Relaxed structures: Cr

In pure Cr, one Cr atom in 32 (14-fold site) was replaced by Sb or Pb. All runs used one cell of 32 atoms, in which the atoms and the lattice relaxed.

Sb substituting for Cr (14-fold site) in Cr (Pm-3n), 1 in 32, relaxed in r2SCAN:
{"group": "I-4m2", "cell": {"a": 9.054, "c": 9.146}, "sites": [["Cr", "2b", 0, 0, 0.5], ["Cr", "2c", 0, 0.5, 0.25], ["Cr", "2d", 0, 0.5, 0.75], ["Cr", "4e", 0, 0, 0.269], ["Cr", "4f", 0, 0.5, 0.0012], ["Cr", "8i", 0, 0.2518, 0.3756], ["Cr", "8i", 0, 0.2576, 0.8714], ["Cr", "16j", 0.1252, 0.2511, 0.6242], ["Cr", "16j", 0.1267, 0.2534, 0.1253], ["Sb", "2a", 0, 0, 0]]}

Sb substituting for Cr (14-fold site) in Cr (Pm-3n), 1 in 32, relaxed in PBEsol:
{"group": "I-4m2", "cell": {"a": 9.015, "c": 9.1}, "sites": [["Cr", "2b", 0, 0, 0.5], ["Cr", "2c", 0, 0.5, 0.25], ["Cr", "2d", 0, 0.5, 0.75], ["Cr", "4e", 0, 0, 0.2686], ["Cr", "4f", 0, 0.5, 0.0012], ["Cr", "8i", 0, 0.2519, 0.3754], ["Cr", "8i", 0, 0.2576, 0.8714], ["Cr", "16j", 0.125, 0.2508, 0.6243], ["Cr", "16j", 0.1266, 0.2536, 0.1251], ["Sb", "2a", 0, 0, 0]]}

Pb substituting for Cr (14-fold site) in Cr (Pm-3n), 1 in 32, relaxed in r2SCAN:
{"group": "I-4m2", "cell": {"a": 9.074, "c": 9.175}, "sites": [["Cr", "2b", 0, 0, 0.5], ["Cr", "2c", 0, 0.5, 0.25], ["Cr", "2d", 0, 0.5, 0.75], ["Cr", "4e", 0, 0, 0.2729], ["Cr", "4f", 0, 0.5, 0.001], ["Cr", "8i", 0, 0.2519, 0.3757], ["Cr", "8i", 0, 0.2591, 0.8703], ["Cr", "16j", 0.1255, 0.2515, 0.6239], ["Cr", "16j", 0.1278, 0.2548, 0.1262], ["Pb", "2a", 0, 0, 0]]}

Pb substituting for Cr (14-fold site) in Cr (Pm-3n), 1 in 32, relaxed in PBEsol:
{"group": "I-4m2", "cell": {"a": 9.034, "c": 9.127}, "sites": [["Cr", "2b", 0, 0, 0.5], ["Cr", "2c", 0, 0.5, 0.25], ["Cr", "2d", 0, 0.5, 0.75], ["Cr", "4e", 0, 0, 0.2726], ["Cr", "4f", 0, 0.5, 0.0012], ["Cr", "8i", 0, 0.252, 0.3756], ["Cr", "8i", 0, 0.2594, 0.8704], ["Cr", "16j", 0.1252, 0.2512, 0.624], ["Cr", "16j", 0.1273, 0.2551, 0.1259], ["Pb", "2a", 0, 0, 0]]}
